Relaxed structures: LiAlSn2O6

Biaxial strain was applied to LiAlSn2O6 in the (0001) plane. Positive strain is tensile. The atoms and the rest of the lattice relaxed, so that the only stress is the imposed one.

LiAlSn2O6 (R3), -1.2% biaxial strain in the (0001) plane, relaxed in PBEsol (VASP):
{"group": "R3", "cell": {"a": 5.133, "c": 13.718}, "sites": [["Al", "3a", 0, 0, 0.6506], ["Li", "3a", 0, 0, 0.3638], ["O", "9b", 0.0032, 0.3649, 0.9153], ["O", "9b", 0.0142, 0.7192, 0.7454], ["Sn", "3a", 0, 0, 0.1464], ["Sn", "3a", 0, 0, 0.8572]]}

LiAlSn2O6 (R3), +1.2% biaxial strain in the (0001) plane, relaxed in PBEsol (VASP):
{"group": "R3", "cell": {"a": 5.257, "c": 13.512}, "sites": [["Al", "3a", 0, 0, 0.3512], ["Li", "3a", 0, 0, 0.6308], ["O", "9b", 0.0294, 0.3347, 0.4192], ["O", "9b", 0.0592, 0.688, 0.9215], ["Sn", "3a", 0, 0, 0.1423], ["Sn", "3a", 0, 0, 0.8534]]}

LiAlSn2O6 (R3), +2.4% biaxial strain in the (0001) plane, relaxed in PBEsol (VASP):
{"group": "R3", "cell": {"a": 5.32, "c": 13.415}, "sites": [["Al", "3a", 0, 0, 0.3522], ["Li", "3a", 0, 0, 0.628], ["O", "9b", 0.0283, 0.3336, 0.4199], ["O", "9b", 0.0623, 0.6912, 0.9216], ["Sn", "3a", 0, 0, 0.1421], ["Sn", "3a", 0, 0, 0.8532]]}

LiAlSn2O6 (R3), +2.4% biaxial strain in the (0001) plane, other dimensions held, relaxed in PBEsol (VASP):
{"group": "R3", "cell": {"a": 5.32, "c": 13.613}, "sites": [["Al", "3a", 0, 0, 0.3518], ["Li", "3a", 0, 0, 0.6285], ["O", "9b", 0.0001, 0.3611, 0.0867], ["O", "9b", 0.0632, 0.6924, 0.9213], ["Sn", "3a", 0, 0, 0.1431], ["Sn", "3a", 0, 0, 0.8527]]}
